Relaxed structures: CdGeAs2

In CdGeAs2, one Ge atom in 8 was replaced by Cr or Pd. All runs used one cell of 32 atoms, in which the atoms and the lattice relaxed.

CdGeAs2 (I-42d), relaxed in SG4 (VASP):
{"group": "I-42d", "cell": {"a": 5.962, "c": 11.224}, "sites": [["As", "8d", 0.2234, 0.25, 0.625], ["Cd", "4a", 0, 0, 0], ["Ge", "4b", 0, 0, 0.5]]}

Cr substituting for Ge in CdGeAs2 (I-42d), 1 in 8, spin-polarized, relaxed in r2SCAN (VASP):
{"group": "I-4", "cell": {"a": 8.451, "c": 22.578}, "sites": [["As", "8g", 0.0113, 0.2625, 0.8119], ["As", "8g", 0.0127, 0.7636, 0.0622], ["As", "8g", 0.0144, 0.2656, 0.3132], ["As", "8g", 0.0218, 0.77, 0.5616], ["Cd", "4e", 0, 0, 0.2518], ["Cd", "4f", 0, 0.5, 0.502], ["Cd", "8g", 0.2447, 0.2499, 0.6233], ["Cr", "2b", 0, 0, 0.5], ["Ge", "2a", 0, 0, 0], ["Ge", "2c", 0, 0.5, 0.25], ["Ge", "2d", 0, 0.5, 0.75], ["Ge", "8g", 0.2473, 0.2479, 0.8744]]}

Cr substituting for Ge in CdGeAs2 (I-42d), 1 in 8, spin-polarized, relaxed in PBEsol (GPAW):
{"group": "I-4", "cell": {"a": 8.387, "c": 22.535}, "sites": [["As", "8g", 0.0088, 0.2607, 0.8124], ["As", "8g", 0.01, 0.761, 0.0621], ["As", "8g", 0.0116, 0.2628, 0.3132], ["As", "8g", 0.0207, 0.7715, 0.5601], ["Cd", "4e", 0, 0, 0.2513], ["Cd", "4f", 0, 0.5, 0.5022], ["Cd", "8g", 0.243, 0.2496, 0.6227], ["Cr", "2b", 0, 0, 0.5], ["Ge", "2a", 0, 0, 0], ["Ge", "2c", 0, 0.5, 0.25], ["Ge", "2d", 0, 0.5, 0.75], ["Ge", "8g", 0.2478, 0.248, 0.8747]]}

Pd substituting for Ge in CdGeAs2 (I-42d), 1 in 8, relaxed in r2SCAN (VASP):
{"group": "I-4", "cell": {"a": 8.477, "c": 22.486}, "sites": [["As", "8g", 0.0119, 0.2629, 0.8118], ["As", "8g", 0.014, 0.7634, 0.0621], ["As", "8g", 0.0147, 0.7668, 0.561], ["As", "8g", 0.0165, 0.265, 0.3134], ["Cd", "4e", 0, 0, 0.2517], ["Cd", "4f", 0, 0.5, 0.5022], ["Cd", "8g", 0.2485, 0.2494, 0.6245], ["Ge", "2a", 0, 0, 0], ["Ge", "2c", 0, 0.5, 0.25], ["Ge", "2d", 0, 0.5, 0.75], ["Ge", "8g", 0.2465, 0.252, 0.8759], ["Pd", "2b", 0, 0, 0.5]]}

Pd substituting for Ge in CdGeAs2 (I-42d), 1 in 8, relaxed in PBEsol (GPAW):
{"group": "I-4", "cell": {"a": 8.416, "c": 22.499}, "sites": [["As", "8g", 0.0102, 0.767, 0.5609], ["As", "8g", 0.0109, 0.2605, 0.8118], ["As", "8g", 0.0126, 0.7605, 0.0618], ["As", "8g", 0.0137, 0.2627, 0.3135], ["Cd", "4e", 0, 0, 0.2518], ["Cd", "4f", 0, 0.5, 0.5029], ["Cd", "8g", 0.2493, 0.7503, 0.8752], ["Ge", "2a", 0, 0, 0], ["Ge", "2c", 0, 0.5, 0.25], ["Ge", "2d", 0, 0.5, 0.75], ["Ge", "8g", 0.2467, 0.7474, 0.6237], ["Pd", "2b", 0, 0, 0.5]]}

Pd substituting for Ge in CdGeAs2 (I-42d), 1 in 8, relaxed in SG4 (VASP):
{"group": "I-4", "cell": {"a": 8.427, "c": 22.371}, "sites": [["As", "8g", 0.0116, 0.2613, 0.8117], ["As", "8g", 0.0119, 0.7677, 0.561], ["As", "8g", 0.0137, 0.7616, 0.0618], ["As", "8g", 0.015, 0.2641, 0.3136], ["Cd", "4e", 0, 0, 0.2521], ["Cd", "4f", 0, 0.5, 0.503], ["Cd", "8g", 0.2495, 0.75, 0.8753], ["Ge", "2a", 0, 0, 0], ["Ge", "2c", 0, 0.5, 0.25], ["Ge", "2d", 0, 0.5, 0.75], ["Ge", "8g", 0.2469, 0.253, 0.8761], ["Pd", "2b", 0, 0, 0.5]]}
